Relaxed structures: Rh3Pb2S2

Biaxial strain was applied to Rh3Pb2S2 in the (0001) plane. Positive strain is tensile. Indices refer to the conventional cell of the ordered crystal (R-3m). The atoms and the rest of the lattice relaxed, so that the only stress is the imposed one.

Rh3Pb2S2 (R-3m), relaxed in r2SCAN (our DFT code):
{"group": "R-3m", "cell": {"a": 5.749, "c": 13.948}, "sites": [["Pb", "3a", 0, 0, 0], ["Pb", "3b", 0, 0, 0.5], ["Rh", "9d", 0, 0.5, 0.5], ["S", "6c", 0, 0, 0.2825]]}

Rh3Pb2S2 (R-3m), relaxed in optB88-vdW (SIESTA):
{"group": "R-3m", "cell": {"a": 5.827, "c": 14.235}, "sites": [["Pb", "3a", 0, 0, 0], ["Pb", "3b", 0, 0, 0.5], ["Rh", "9d", 0, 0.5, 0.5], ["S", "6c", 0, 0, 0.2829]]}

Rh3Pb2S2 (R-3m), -1.6% biaxial strain in the (0001) plane, relaxed in r2SCAN (our DFT code):
{"group": "R-3m", "cell": {"a": 5.657, "c": 14.162}, "sites": [["Pb", "3a", 0, 0, 0], ["Pb", "3b", 0, 0, 0.5], ["Rh", "9d", 0, 0.5, 0.5], ["S", "6c", 0, 0, 0.2828]]}

Rh3Pb2S2 (R-3m), -1.6% biaxial strain in the (0001) plane, relaxed in PBEsol (VASP):
{"group": "R-3m", "cell": {"a": 5.608, "c": 13.98}, "sites": [["Pb", "3a", 0, 0, 0], ["Pb", "3b", 0, 0, 0.5], ["Rh", "9d", 0, 0.5, 0.5], ["S", "6c", 0, 0, 0.2839]]}

Rh3Pb2S2 (R-3m), -1.6% biaxial strain in the (0001) plane, relaxed in optB88-vdW (SIESTA):
{"group": "R-3m", "cell": {"a": 5.733, "c": 14.446}, "sites": [["Pb", "3a", 0, 0, 0], ["Pb", "3b", 0, 0, 0.5], ["Rh", "9d", 0, 0.5, 0.5], ["S", "6c", 0, 0, 0.2832]]}

Rh3Pb2S2 (R-3m), -0.8% biaxial strain in the (0001) plane, relaxed in r2SCAN (our DFT code):
{"group": "R-3m", "cell": {"a": 5.703, "c": 14.052}, "sites": [["Pb", "3a", 0, 0, 0], ["Pb", "3b", 0, 0, 0.5], ["Rh", "9d", 0, 0.5, 0.5], ["S", "6c", 0, 0, 0.2827]]}

Rh3Pb2S2 (R-3m), -0.8% biaxial strain in the (0001) plane, relaxed in PBEsol (VASP):
{"group": "R-3m", "cell": {"a": 5.653, "c": 13.887}, "sites": [["Pb", "3a", 0, 0, 0], ["Pb", "3b", 0, 0, 0.5], ["Rh", "9d", 0, 0.5, 0.5], ["S", "6c", 0, 0, 0.2837]]}

Rh3Pb2S2 (R-3m), -0.8% biaxial strain in the (0001) plane, relaxed in optB88-vdW (SIESTA):
{"group": "R-3m", "cell": {"a": 5.78, "c": 14.334}, "sites": [["Pb", "3a", 0, 0, 0], ["Pb", "3b", 0, 0, 0.5], ["Rh", "9d", 0, 0.5, 0.5], ["S", "6c", 0, 0, 0.2831]]}

Rh3Pb2S2 (R-3m), +0.8% biaxial strain in the (0001) plane, relaxed in r2SCAN (our DFT code):
{"group": "R-3m", "cell": {"a": 5.795, "c": 13.849}, "sites": [["Pb", "3a", 0, 0, 0], ["Pb", "3b", 0, 0, 0.5], ["Rh", "9d", 0, 0.5, 0.5], ["S", "6c", 0, 0, 0.2823]]}

Rh3Pb2S2 (R-3m), +0.8% biaxial strain in the (0001) plane, relaxed in PBEsol (VASP):
{"group": "R-3m", "cell": {"a": 5.745, "c": 13.713}, "sites": [["Pb", "3a", 0, 0, 0], ["Pb", "3b", 0, 0, 0.5], ["Rh", "9d", 0, 0.5, 0.5], ["S", "6c", 0, 0, 0.2831]]}

Rh3Pb2S2 (R-3m), +0.8% biaxial strain in the (0001) plane, relaxed in optB88-vdW (SIESTA):
{"group": "R-3m", "cell": {"a": 5.873, "c": 14.138}, "sites": [["Pb", "3a", 0, 0, 0], ["Pb", "3b", 0, 0, 0.5], ["Rh", "9d", 0, 0.5, 0.5], ["S", "6c", 0, 0, 0.2827]]}

Rh3Pb2S2 (R-3m), +1.6% biaxial strain in the (0001) plane, relaxed in r2SCAN (our DFT code):
{"group": "R-3m", "cell": {"a": 5.841, "c": 13.755}, "sites": [["Pb", "3a", 0, 0, 0], ["Pb", "3b", 0, 0, 0.5], ["Rh", "9d", 0, 0.5, 0.5], ["S", "6c", 0, 0, 0.282]]}

Rh3Pb2S2 (R-3m), +1.6% biaxial strain in the (0001) plane, relaxed in PBEsol (VASP):
{"group": "R-3m", "cell": {"a": 5.79, "c": 13.627}, "sites": [["Pb", "3a", 0, 0, 0], ["Pb", "3b", 0, 0, 0.5], ["Rh", "9d", 0, 0.5, 0.5], ["S", "6c", 0, 0, 0.2828]]}

Rh3Pb2S2 (R-3m), +1.6% biaxial strain in the (0001) plane, relaxed in optB88-vdW (SIESTA):
{"group": "R-3m", "cell": {"a": 5.92, "c": 14.045}, "sites": [["Pb", "3a", 0, 0, 0], ["Pb", "3b", 0, 0, 0.5], ["Rh", "9d", 0, 0.5, 0.5], ["S", "6c", 0, 0, 0.2823]]}

Rh3Pb2S2 (R-3m), +1.6% biaxial strain in the (0001) plane, other dimensions held, relaxed in r2SCAN (our DFT code):
{"group": "R-3m", "cell": {"a": 5.841, "c": 13.949}, "sites": [["Pb", "3a", 0, 0, 0], ["Pb", "3b", 0, 0, 0.5], ["Rh", "9d", 0, 0.5, 0.5], ["S", "6c", 0, 0, 0.2809]]}

Rh3Pb2S2 (R-3m), +1.6% biaxial strain in the (0001) plane, other dimensions held, relaxed in PBEsol (VASP):
{"group": "R-3m", "cell": {"a": 5.79, "c": 13.799}, "sites": [["Pb", "3a", 0, 0, 0], ["Pb", "3b", 0, 0, 0.5], ["Rh", "9d", 0, 0.5, 0.5], ["S", "6c", 0, 0, 0.2818]]}

Rh3Pb2S2 (R-3m), +1.6% biaxial strain in the (0001) plane, other dimensions held, relaxed in optB88-vdW (SIESTA):
{"group": "R-3m", "cell": {"a": 5.92, "c": 14.234}, "sites": [["Pb", "3a", 0, 0, 0], ["Pb", "3b", 0, 0, 0.5], ["Rh", "9d", 0, 0.5, 0.5], ["S", "6c", 0, 0, 0.2813]]}
